Trigonal AgAuClBr from first principles

AgAuClBr was derived from AgCuClBr (P3m1; itself made from CuCl by substitution) by replacing Cu by Au.

Structure relaxed by PBEsol in the program VASP. Relaxed separately: the machine-learned potential PET-OMat-S.

Computing times, on virtual CPUs of a shared server
Method | k-points | One run
PBEsol (VASP) | 11×11×6 | 3.8 min on 1 CPU
PET-OMat-S | n/a | under 1 s on 1 CPU
One run is the wall time to compute the 4-atom cell from scratch, at fixed geometry with those k-points, plus any analysis of its bands, orbitals and charges, which differs between methods.

A machine-learned potential finds that this structure, once disturbed, distorts and gains at least 100 meV per atom. The formation energy's elemental references include the Br2 molecule.

Formation energy (eV/atom): PBEsol gives −0.133, PET-OMat-S gives −0.277
Volume per atom (Å³): PBEsol gives 26.67, PET-OMat-S gives 29.37

It has no band gap in PBEsol.

At 0 K, PET-OMat-S finds a vibration that is very soft or unstable.

{"space_group": "P3m1 (No. 156)", "abc_angstrom": [4.368, 4.368, 6.457], "angles": [90, 90, 120], "sites": [["Cl", "1a", 0, 0, 0.9656], ["Au", "1a", 0, 0, 0.4046], ["Br", "1b", 0.3333, 0.6667, 0.4701], ["Ag", "1b", 0.3333, 0.6667, 0.9097]]}

Ag has 1 Br at 2.84 and 3 Cl at 2.55 Å; Au has 3 Br at 2.56 and 1 Cl at 2.84 Å.